HfNbCSb (P63mc)

HfNbCSb was built from HfZrCSb (P63mc) by replacing Zr by Nb.

How was it computed?
We optimised the atoms and lattice with plane-wave r2SCAN in our DFT code, keeping the symmetry. For comparison we relaxed it with the hybrid HSE06 (our DFT code).

Computing times, on virtual CPUs of a shared AMD EPYC server
Method | k-points | One run
r2SCAN (our DFT code) | 12×12×3 | 64 s on 1 CPU
r2SCAN+rVV10 (VASP) | 12×12×3 | not given
HSE06 (our DFT code) | 10×10×3 | 55 s on 6 CPUs
HISS+SOC (our DFT code) | 10×10×3 | 4 min on 16 CPUs
PBEsol+DMFT (w2dynamics) | 14×14×4 | not given
One run is the wall time to compute the 8-atom cell from scratch, at fixed geometry with those k-points, plus any analysis of its bands, orbitals and charges, which differs between methods. DMFT's k-points and times are for primitive cells, which can have fewer atoms, and one run covers its bands and all the iterations of its loop.

The formation energy's elemental references include diamond-cubic C. The resistivity is only the part that phonons cause in a perfect, ordered crystal, by the Boltzmann equation with harmonic phonons and no thermal expansion. In tests, half of 74 compounds measured 1.1 to 2 times r2SCAN's value, or 1.2 to 2.1 times PBEsol's, in part from their defects. A quarter measured more, carbides often several times as much, and a few about a third less than was computed. Spin-orbit coupling is left out, and can matter with Hf: in tests with Ta, W, Re, Ir and Pt, leaving it out put the resistivity 4 to 36% low. The mean over directions is the inverse of the mean conductivity, and is near a polycrystal's value. HSE06 tends to make a metal's bands too wide and its moments too large, so a GGA is often nearer to measurement.

Where are the atoms?
The crystal is hexagonal (P63mc). Its primitive cell in JSON:
{"lattice_angstrom": [[3.4229, 0.0, 0.0], [-1.7115, 2.9643, 0.0], [0.0, 0.0, 13.1147]], "species": ["C", "C", "Nb", "Nb", "Sb", "Sb", "Hf", "Hf"], "fractional": [[0.0, 0.0, 0.411], [0.0, 0.0, 0.911], [0.3333, 0.6667, 0.3266], [0.6667, 0.3333, 0.8266], [0.3333, 0.6667, 0.6693], [0.6667, 0.3333, 0.1693], [0.3333, 0.6667, 0.9988], [0.6667, 0.3333, 0.4988]]}

What does the calculation predict?
Property | r2SCAN | HSE06
Formation energy (eV/atom) | −0.702 | −0.719
Volume per atom (Å³) | 16.63 | 16.45
Resistivity from phonons at 300 K (mean over directions), in μΩ cm | 23.7 | n/a

It has no band gap in r2SCAN, and the states at the Fermi level are mainly Nb d and Hf d. It has none in HSE06 or HISS+SOC either. Dynamical mean-field theory (PBEsol+DMFT in w2dynamics; U = 3 eV and J = 0.48 eV on Nb d; a static U of 2 eV on Sb p) describes the paramagnet at 600 K. Such results depend on U and J, and some true Mott insulators stay metals. The paramagnet is a Fermi liquid. It has a mass enhancement of 1.0 and no large unscreened d moment.

What is known of its stability?
At 0 K, r2SCAN finds no imaginary vibration in a supercell of 256 atoms.